Relaxed structures: Pb6S2Se3Te

One point defect at a time was put into Pb6S2Se3Te: S vacancy; Se vacancy (site 2 of 2); Pb vacancy (next to 2 S, 3 Se and 1 Te). The perfect cell has 36 atoms. Its lattice was held, and the atoms relaxed.

Pb6S2Se3Te (P-1), relaxed in r2SCAN:
{"group": "P-1", "cell": {"a": 4.366, "b": 8.741, "c": 9.764, "alpha": 102.94, "beta": 102.92, "gamma": 90.0}, "sites": [["Pb", "2i", 0.1705, 0.5807, 0.3409], ["Pb", "2i", 0.1724, 0.0962, 0.3445], ["Pb", "2i", 0.4972, 0.7357, 0.9946], ["S", "2i", 0.3294, 0.6667, 0.6586], ["Se", "1c", 0, 0.5, 0], ["Se", "2i", 0.3366, 0.1709, 0.673], ["Te", "1a", 0, 0, 0]]}

Pb6S2Se3Te (P-1), relaxed in PBEsol:
{"group": "P-1", "cell": {"a": 4.313, "b": 8.625, "c": 9.638, "alpha": 77.01, "beta": 77.07, "gamma": 90.0}, "sites": [["Pb", "2i", 0.1697, 0.5794, 0.6603], ["Pb", "2i", 0.1725, 0.0949, 0.6549], ["Pb", "2i", 0.4955, 0.7352, 0.0088], ["S", "2i", 0.3301, 0.6652, 0.3403], ["Se", "1c", 0, 0.5, 0], ["Se", "2i", 0.3375, 0.1692, 0.3254], ["Te", "1a", 0, 0, 0]]}

A neutral S vacancy in Pb6S2Se3Te (P-1), 36-atom cell, relaxed in r2SCAN:
35
Lattice="-2.0125 4.3659 8.5064 -7.5047 2.183 -8.5119 -9.5172 -6.5489 -0.0056" pbc="T T T"
Se -10.929 0.098 -7.147
Pb -7.957 0.034 -6.31
S -14.433 -2.306 -5.609
Pb -11.617 -2.284 -4.766
Se -8.344 2.162 -4.228
Pb -15.005 0.108 -3.569
Pb -5.431 2.312 -3.599
S -12.066 -0.007 -2.78
Pb -9.432 -4.264 -2.386
Pb -9.026 0.009 -2.247
Pb -9.045 4.388 -2.244
Se -15.559 -2.215 -1.488
Se -6.06 -0.107 -1.403
Pb -12.538 -2.142 -1.058
Pb -3.085 -0.184 -0.766
Pb -12.645 2.169 -0.848
Te -9.492 -6.511 -0.027
Te -9.525 -2.22 -0.035
Te -9.474 2.165 0.004
Pb -6.436 -2.11 0.767
Pb -15.946 0.075 0.821
Pb -6.43 2.265 0.782
Se -12.98 -0.024 1.569
Se -3.432 2.192 1.574
Pb -10.063 0.009 2.227
Pb -10.012 -4.34 2.263
S -6.872 -0.039 2.844
S -6.908 4.309 2.798
Pb -13.595 -2.204 3.457
Pb -4.103 0.022 3.518
Se -10.507 2.161 4.244
Se -10.487 -2.164 4.283
Pb -7.465 2.196 4.954
S -4.59 2.11 5.75
Se -8.044 -0.031 7.054

A neutral S vacancy in Pb6S2Se3Te (P-1), 36-atom cell, relaxed in PBEsol:
35
Lattice="-1.9903 4.3132 8.3924 -7.4037 2.1566 -8.3936 -9.394 -6.4699 -0.0012" pbc="T T T"
Se -10.787 0 -6.969
Pb -7.817 0 -6.19
S -14.243 -2.171 -5.584
Pb -11.434 -2.16 -4.838
Se -8.279 2.156 -4.186
Pb -14.779 0.03 -3.501
Pb -5.325 2.168 -3.521
S -11.913 -0.003 -2.804
Pb -9.318 -4.304 -2.35
Pb -8.937 -0.004 -2.23
Pb -8.94 4.318 -2.217
Se -15.373 -2.16 -1.433
Se -5.982 0.005 -1.416
Pb -12.438 -2.104 -0.795
Pb -12.495 2.148 -0.813
Pb -3.054 -0.068 -0.721
Te -9.383 -6.432 -0.029
Te -9.381 -2.19 -0.049
Te -9.382 2.149 -0.012
Pb -6.343 -2.178 0.789
Pb -15.733 0.025 0.801
Pb -6.343 2.166 0.8
Se -12.78 -0.026 1.432
Se -3.376 2.17 1.438
Pb -9.842 -4.298 2.224
Pb -9.821 -0.012 2.201
S -6.824 0.002 2.812
S -6.837 4.32 2.818
Pb -4.026 0.02 3.545
Pb -13.425 -2.161 3.552
Se -10.384 -2.135 4.208
Se -10.38 2.133 4.174
Pb -7.37 2.143 4.888
S -4.506 2.139 5.586
Se -8.012 0 6.963

A neutral Se vacancy (site 2 of 2) in Pb6S2Se3Te (P-1), 36-atom cell, relaxed in r2SCAN:
35
Lattice="-2.0125 4.3659 8.5064 -7.5047 2.183 -8.5119 -9.5172 -6.5489 -0.0056" pbc="T T T"
Se -10.905 0.055 -7.12
Pb -7.977 -0.007 -6.282
S -14.419 -2.168 -5.708
Pb -11.63 -2.263 -4.859
Se -8.415 2.199 -4.253
Pb -14.989 0.004 -3.554
Pb -5.483 2.147 -3.522
S -12.045 0.035 -2.958
S -12.032 -4.223 -2.856
Pb -9.077 -0.013 -2.273
Pb -9.051 4.316 -2.21
Se -15.555 -2.15 -1.503
Se -5.992 0.009 -1.468
Pb -12.605 2.199 -0.882
Pb -12.604 -2.337 -0.813
Pb -3.064 -0.136 -0.767
Te -18.884 0.033 0.01
Te -9.514 2.141 0.009
Te -9.516 -2.086 0.052
Pb -6.45 -2.193 0.895
Pb -15.867 -0.079 0.927
Pb -6.433 2.102 0.854
Se -3.412 2.273 1.406
Pb -10.717 -0.05 2.203
Pb -9.989 -4.355 2.254
S -6.802 0.017 2.814
S -6.887 4.454 2.751
Pb -13.53 -1.993 3.417
Pb -4.103 -0.044 3.585
Se -10.535 -2.109 4.24
Se -10.52 2.169 4.203
Pb -7.47 2.103 4.938
S -4.617 2.013 5.834
Pb -11.041 0.056 6.295
Se -8.056 0.065 6.957

A neutral Se vacancy (site 2 of 2) in Pb6S2Se3Te (P-1), 36-atom cell, relaxed in PBEsol:
35
Lattice="-1.9903 4.3132 8.3924 -7.4037 2.1566 -8.3936 -9.394 -6.4699 -0.0012" pbc="T T T"
Se -10.763 0.002 -7.001
Pb -7.838 -0.007 -6.182
S -14.243 -2.161 -5.595
Pb -11.457 -2.185 -4.829
Se -8.328 2.156 -4.179
Pb -14.78 0.04 -3.548
Pb -5.383 2.147 -3.513
S -11.897 -0.033 -2.857
S -11.882 -4.261 -2.806
Pb -8.933 -4.267 -2.179
Pb -8.944 -0.024 -2.242
Pb -8.941 4.285 -2.191
Se -15.364 -2.141 -1.417
Se -5.933 -0.008 -1.418
Pb -12.433 2.234 -0.885
Pb -12.441 -2.234 -0.824
Pb -3.005 -0.024 -0.752
Te -18.635 0.014 0.034
Te -9.412 2.083 0.031
Te -9.404 -2.073 0.076
Pb -6.346 -2.132 0.834
Pb -6.345 2.113 0.805
Pb -15.596 -0.042 0.874
Se -3.368 2.182 1.415
Pb -10.632 -0.033 2.113
Pb -9.828 -4.305 2.241
S -6.75 0.001 2.818
S -6.824 4.356 2.776
Pb -13.401 -2.081 3.484
Pb -4.033 -0.015 3.515
Se -10.388 2.113 4.149
Se -10.411 -2.1 4.2
Pb -7.372 2.098 4.83
S -4.521 2.114 5.626
Se -7.964 0.028 6.939

A neutral Pb vacancy (next to 2 S, 3 Se and 1 Te) in Pb6S2Se3Te (P-1), 36-atom cell, relaxed in r2SCAN:
35
Lattice="-2.0125 4.3659 8.5064 -7.5047 2.183 -8.5119 -9.5172 -6.5489 -0.0056" pbc="T T T"
Se -10.952 0 -7.141
S -14.543 -1.933 -5.594
Pb -11.69 -2.197 -4.853
Se -8.57 -2.185 -4.294
Se -8.49 2.193 -4.316
Pb -14.949 -0.02 -3.533
Pb -5.403 2.19 -3.548
S -12.058 -4.349 -2.948
S -12.122 -0.047 -2.896
Pb -8.927 0.01 -2.271
Pb -8.976 4.375 -2.259
Se -15.568 -2.269 -1.601
Se -6.058 0.012 -1.552
Pb -12.695 -2.106 -0.717
Pb -2.995 -0.007 -0.673
Pb -12.711 2.155 -0.678
Te -9.544 -2.166 -0.06
Te -9.549 2.185 -0.053
Te -18.938 -0.025 -0.023
Pb -6.415 -2.226 0.857
Pb -6.426 2.17 0.897
Se -12.976 0.007 1.384
Se -3.445 2.167 1.406
Pb -9.872 -4.369 2.237
Pb -10.187 0.002 2.186
Pb -9.801 4.36 2.249
S -6.883 0.031 2.801
S -7.011 4.142 2.842
Pb -13.716 -2.162 3.619
Pb -4.146 0.024 3.635
Se -10.602 -2.198 4.2
Pb -7.416 2.153 4.965
S -4.543 2.193 5.578
Pb -10.919 -0.017 6.295
Se -8.106 0.089 7.109

A neutral Pb vacancy (next to 2 S, 3 Se and 1 Te) in Pb6S2Se3Te (P-1), 36-atom cell, relaxed in PBEsol:
35
Lattice="-1.9903 4.3132 8.3924 -7.4037 2.1566 -8.3936 -9.394 -6.4699 -0.0012" pbc="T T T"
Se -10.78 -0.002 -6.984
S -14.341 -1.968 -5.487
Pb -11.516 -2.171 -4.869
Se -8.438 -2.15 -4.216
Se -8.388 2.163 -4.229
Pb -14.773 0.002 -3.502
Pb -5.335 2.175 -3.53
S -11.879 -4.3 -2.831
S -11.922 -0.015 -2.809
Pb -8.876 0.006 -2.231
Pb -8.915 4.318 -2.224
Se -15.383 -2.255 -1.528
Se -5.975 0.001 -1.456
Pb -12.527 -2.096 -0.757
Pb -2.943 0.003 -0.744
Pb -12.542 2.126 -0.744
Te -9.415 -2.147 -0.03
Te -18.644 -0.021 0.001
Te -9.424 2.157 -0.021
Pb -6.327 -2.187 0.802
Pb -6.343 2.177 0.824
Se -12.795 0.007 1.414
Se -3.383 2.153 1.418
Pb -9.763 -4.33 2.202
Pb -9.99 -0.002 2.183
Pb -9.725 4.323 2.216
S -6.841 0.009 2.793
S -6.913 4.137 2.822
Pb -13.531 -2.127 3.507
Pb -4.085 0.009 3.545
Se -10.439 -2.181 4.167
Pb -7.343 2.132 4.886
S -4.474 2.153 5.573
Pb -10.855 -0.016 6.189
Se -8.014 0.073 7.009
